Relaxed structures: TiSnS2Se2

The amount of P in TiSnS2Se2 was varied, by putting it in place of one S atom (site 2 of 2) in cells of 24 and 12 atoms. In each cell the atoms and the lattice relaxed.

P substituting for S (site 2 of 2) in TiSnS2Se2 (P3m1), 12.5% P, relaxed in PBE+D3(BJ) (VASP):
{"group": "P3m1", "cell": {"a": 7.201, "c": 11.498}, "sites": [["P", "1a", 0, 0, 0.9828], ["S", "1c", "2/3", "1/3", 0.245], ["S", "3d", 0.0045, 0.5022, 0.9903], ["S", "3d", 0.1677, 0.3354, 0.2547], ["Se", "1a", 0, 0, 0.4982], ["Se", "1b", "1/3", "2/3", 0.758], ["Se", "3d", 0.3291, 0.1645, 0.761], ["Se", "3d", 0.5012, 0.0024, 0.4995], ["Sn", "1b", "1/3", "2/3", 0.1248], ["Sn", "3d", 0.3272, 0.1636, 0.1181], ["Ti", "1c", "2/3", "1/3", 0.6325], ["Ti", "3d", 0.1669, 0.3338, 0.6292]]}

P substituting for S (site 2 of 2) in TiSnS2Se2 (P3m1), 25% P, relaxed in PBE+D3(BJ) (VASP):
12
Lattice="3.5664 0 0 -1.7832 3.0886 0 0 0 23.3815" pbc="T T T"
Sn 1.783 1.03 1.508
S 0 2.059 3.021
Se 0 0 5.905
Ti 0 2.059 7.414
Se 1.783 1.03 8.948
P 0 0 11.361
Sn 1.783 1.03 13.037
S 0 2.059 14.592
Se 0 0 17.47
Ti 0 2.059 18.994
Se 1.783 1.03 20.512
S 0 0 23.374
